Relaxed structures: FePt4

Films of FePt4 with (110) faces were cut to different thicknesses. Each has the bulk's composition, and bare surfaces. Indices refer to the conventional cell of the ordered crystal (I4/m). On the cubic axes of the simpler crystal in which Fe and Pt aren't told apart, (110) is of the type {210}. The in-plane lattice was held at the bulk's, and all atoms relaxed.

The (110) surface of FePt4 (I4/m), 4.3 Å film, spin-polarized, relaxed in r2SCAN:
5
Lattice="4.7726 -0.0137 0 -1.5994 3.5787 0 0 0 16.4711" pbc="T T F"
Pt 2.565 3.293 6.722
Pt 1.735 0.776 7.312
Fe -0.8 1.789 8.236
Pt 1.438 2.789 9.159
Pt 0.608 0.272 9.75

The (110) surface of FePt4 (I4/m), 4.3 Å film, spin-polarized, relaxed in PBEsol:
5
Lattice="4.7375 -0.0008 0 -1.578 3.5309 0 0 0 16.4711" pbc="T T F"
Pt 2.537 3.252 6.723
Pt 1.712 0.765 7.309
Fe -0.789 1.765 8.236
Pt 1.447 2.765 9.162
Pt 0.622 0.278 9.748

The (110) surface of FePt4 (I4/m), 8.7 Å film, spin-polarized, relaxed in r2SCAN:
10
Lattice="4.7726 -0.0137 0 -1.5994 3.5787 0 0 0 20.7965" pbc="T T F"
Pt 2.513 3.27 6.694
Pt 1.676 0.749 7.332
Fe -0.731 1.82 8.182
Pt 1.532 2.831 9.093
Pt 0.756 0.338 9.993
Pt 3.216 1.438 10.803
Pt 0.842 2.523 11.703
Fe 3.105 3.534 12.615
Pt 2.297 1.026 13.464
Pt -0.139 2.085 14.102

The (110) surface of FePt4 (I4/m), 8.7 Å film, spin-polarized, relaxed in PBEsol:
10
Lattice="4.7375 -0.0008 0 -1.578 3.5309 0 0 0 20.7965" pbc="T T F"
Pt 2.452 3.214 6.702
Pt 1.621 0.725 7.356
Fe -0.732 1.791 8.181
Pt 1.537 2.805 9.111
Pt 0.747 0.334 9.986
Pt 3.202 1.431 10.81
Pt 0.834 2.491 11.686
Fe 3.102 3.505 12.615
Pt 2.327 1.04 13.44
Pt -0.081 2.082 14.094

The (110) surface of FePt4 (I4/m), 13.0 Å film, spin-polarized, relaxed in r2SCAN:
15
Lattice="4.7726 -0.0137 0 -1.5994 3.5787 0 0 0 25.122" pbc="T T F"
Pt 2.512 3.27 6.683
Pt 1.679 0.751 7.33
Fe -0.723 1.824 8.146
Pt 1.544 2.837 9.084
Pt 0.76 0.34 9.976
Pt 3.211 1.435 10.821
Pt 0.815 2.511 11.71
Fe 0 0 12.561
Pt 2.359 1.054 13.412
Pt -0.038 2.13 14.301
Pt 2.413 3.225 15.146
Pt 1.629 0.728 16.038
Fe 3.896 1.741 16.976
Pt 1.494 2.814 17.792
Pt 0.661 0.295 18.439

The (110) surface of FePt4 (I4/m), 13.0 Å film, spin-polarized, relaxed in PBEsol:
15
Lattice="4.7375 -0.0008 0 -1.578 3.5309 0 0 0 25.122" pbc="T T F"
Pt 2.447 3.212 6.709
Pt 1.614 0.721 7.343
Fe -0.733 1.79 8.179
Pt 1.531 2.802 9.112
Pt 0.743 0.332 9.978
Pt 3.186 1.424 10.828
Pt 0.801 2.476 11.722
Fe 0 0 12.561
Pt 2.358 1.054 13.4
Pt -0.026 2.106 14.294
Pt 2.416 3.198 15.144
Pt 1.628 0.728 16.01
Fe 3.893 1.74 16.943
Pt 1.545 2.809 17.779
Pt 0.712 0.318 18.413
